Relaxed structures: GdB2

The outermost plane of Gd on both faces of a (11-20) film of GdB2 was replaced by Sc, Y or Hf. The film has 15 atoms in its cell. They relaxed, at the in-plane lattice that an earlier step gave it.

A (11-20) film of GdB2, about 8 Å thick, spin-polarized, relaxed in PBEsol:
15
Lattice="3.9043 0 0 0 5.6568 0 0 0 19.5298" pbc="T T F"
Gd 0 2.828 6.35
B 1.952 0.808 6.776
B 1.952 4.848 6.776
B 1.952 1.928 8.1
B 1.952 3.729 8.1
Gd 0 0 8.18
B 1.952 0.947 9.765
Gd 0 2.828 9.765
B 1.952 4.71 9.765
Gd 0 0 11.349
B 1.952 1.928 11.429
B 1.952 3.729 11.429
B 1.952 0.808 12.754
B 1.952 4.848 12.754
Gd 0 2.828 13.18

A (11-20) film of GdB2, about 8 Å thick, spin-polarized, relaxed in r2SCAN:
15
Lattice="3.9043 0 0 0 5.6568 0 0 0 19.5298" pbc="T T F"
Gd 0 2.828 6.232
B 1.952 0.814 6.714
B 1.952 4.843 6.714
B 1.952 1.926 8.054
B 1.952 3.73 8.054
Gd 0 0 8.153
B 1.952 0.934 9.765
Gd 0 2.828 9.765
B 1.952 4.723 9.765
Gd 0 0 11.377
B 1.952 1.926 11.476
B 1.952 3.73 11.476
B 1.952 0.814 12.816
B 1.952 4.843 12.816
Gd 0 2.828 13.298

A (11-20) film of GdB2, about 8 Å thick, with Sc for the outermost Gd, spin-polarized, relaxed in PBEsol:
15
Lattice="3.9043 0 0 0 5.6568 0 0 0 19.8301" pbc="T T F"
Sc 0 2.828 6.746
B 1.952 0.816 6.917
B 1.952 4.841 6.917
B 1.952 1.927 8.241
B 1.952 3.73 8.241
Gd 0 0 8.305
B 1.952 0.941 9.915
Gd 0 2.828 9.915
B 1.952 4.716 9.915
Gd 0 0 11.525
B 1.952 1.927 11.589
B 1.952 3.73 11.589
B 1.952 0.816 12.913
B 1.952 4.841 12.913
Sc 0 2.828 13.084

A (11-20) film of GdB2, about 8 Å thick, with Sc for the outermost Gd, spin-polarized, relaxed in r2SCAN:
15
Lattice="3.9043 0 0 0 5.6568 0 0 0 19.8301" pbc="T T F"
Sc 0 2.828 6.675
B 1.952 0.815 6.864
B 1.952 4.842 6.864
B 1.952 1.928 8.193
B 1.952 3.729 8.193
Gd 0 0 8.286
B 1.952 0.932 9.915
Gd 0 2.828 9.915
B 1.952 4.725 9.915
Gd 0 0 11.545
B 1.952 1.928 11.638
B 1.952 3.729 11.638
B 1.952 0.815 12.966
B 1.952 4.842 12.966
Sc 0 2.828 13.155

A (11-20) film of GdB2, about 8 Å thick, with Y for the outermost Gd, spin-polarized, relaxed in PBEsol:
15
Lattice="3.9043 0 0 0 5.6568 0 0 0 19.8301" pbc="T T F"
Y 0 2.828 6.54
B 1.952 0.813 6.915
B 1.952 4.844 6.915
B 1.952 1.927 8.25
B 1.952 3.73 8.25
Gd 0 0 8.326
B 1.952 0.944 9.915
Gd 0 2.828 9.915
B 1.952 4.713 9.915
Gd 0 0 11.504
B 1.952 1.927 11.58
B 1.952 3.73 11.58
B 1.952 0.813 12.916
B 1.952 4.844 12.916
Y 0 2.828 13.291

A (11-20) film of GdB2, about 8 Å thick, with Y for the outermost Gd, spin-polarized, relaxed in r2SCAN:
15
Lattice="3.9043 0 0 0 5.6568 0 0 0 19.8301" pbc="T T F"
Y 0 2.828 6.461
B 1.952 0.812 6.862
B 1.952 4.845 6.862
B 1.952 1.928 8.204
B 1.952 3.729 8.204
Gd 0 0 8.309
B 1.952 0.936 9.915
Gd 0 2.828 9.915
B 1.952 4.721 9.915
Gd 0 0 11.521
B 1.952 1.928 11.626
B 1.952 3.729 11.626
B 1.952 0.812 12.968
B 1.952 4.845 12.968
Y 0 2.828 13.369

A (11-20) film of GdB2, about 8 Å thick, with Hf for the outermost Gd, spin-polarized, relaxed in PBEsol:
15
Lattice="3.9043 0 0 0 5.6568 0 0 0 19.8301" pbc="T T F"
Hf 0 2.828 6.826
B 1.952 0.84 6.866
B 1.952 4.817 6.866
B 1.952 1.929 8.241
B 1.952 3.728 8.241
Gd 0 0 8.268
B 1.952 0.927 9.915
Gd 0 2.828 9.915
B 1.952 4.73 9.915
Gd 0 0 11.562
B 1.952 1.929 11.589
B 1.952 3.728 11.589
B 1.952 0.84 12.964
Hf 0 2.828 13.004
B 1.952 4.817 12.964

A (11-20) film of GdB2, about 8 Å thick, with Hf for the outermost Gd, spin-polarized, relaxed in r2SCAN:
15
Lattice="3.9043 0 0 0 5.6568 0 0 0 19.8301" pbc="T T F"
B 1.952 0.841 6.807
Hf 0 2.828 6.762
B 1.952 4.816 6.807
Gd 0 0 8.245
B 1.952 1.93 8.187
B 1.952 3.726 8.187
B 1.952 0.914 9.915
Gd 0 2.828 9.915
B 1.952 4.743 9.915
Gd 0 0 11.585
B 1.952 1.93 11.643
B 1.952 3.726 11.643
B 1.952 0.841 13.023
B 1.952 4.816 13.023
Hf 0 2.828 13.068
